Relaxed structures: NaLiCu2Se2

The amount of Br in NaLiCu2Se2 was varied, by putting it in place of one Se atom (9-fold site) in cells of 24 and 12 atoms. In each cell the atoms and the lattice relaxed.

Br substituting for Se (9-fold site) in NaLiCu2Se2 (P4mm), 12.5% Br, relaxed in PBEsol (GPAW):
{"group": "I4mm", "cell": {"a": 7.996, "c": 14.974}, "sites": [["Br", "2a", 0, 0, 0.0995], ["Cu", "8d", 0, 0.226, 0.7456], ["Cu", "8d", 0, 0.3422, 0.2569], ["Li", "8c", 0.2429, 0.2429, 0.1254], ["Na", "2a", 0, 0, 0.4065], ["Na", "2a", 0, 0, 0.9099], ["Na", "4b", 0, 0.5, 0.4295], ["Se", "2a", 0, 0, 0.6305], ["Se", "4b", 0, 0.5, 0.1164], ["Se", "8c", 0.2436, 0.2436, 0.3375]]}

Br substituting for Se (9-fold site) in NaLiCu2Se2 (P4mm), 25% Br, relaxed in PBEsol (GPAW):
12
Lattice="-3.7342 3.7342 0 -3.7342 -3.7342 0 3.7342 0 8.8385" pbc="T T T"
Br 0 0 1.126
Li -1.867 -1.867 2.303
Li -1.867 1.867 2.303
Se -3.734 0 2.839
Cu 0 -1.834 4.487
Cu -1.834 0 4.487
Cu 1.834 0 4.487
Cu 0 1.834 4.487
Se -1.867 -1.867 6.077
Se -1.867 1.867 6.077
Na -3.734 0 7.167
Na 0 0 7.193
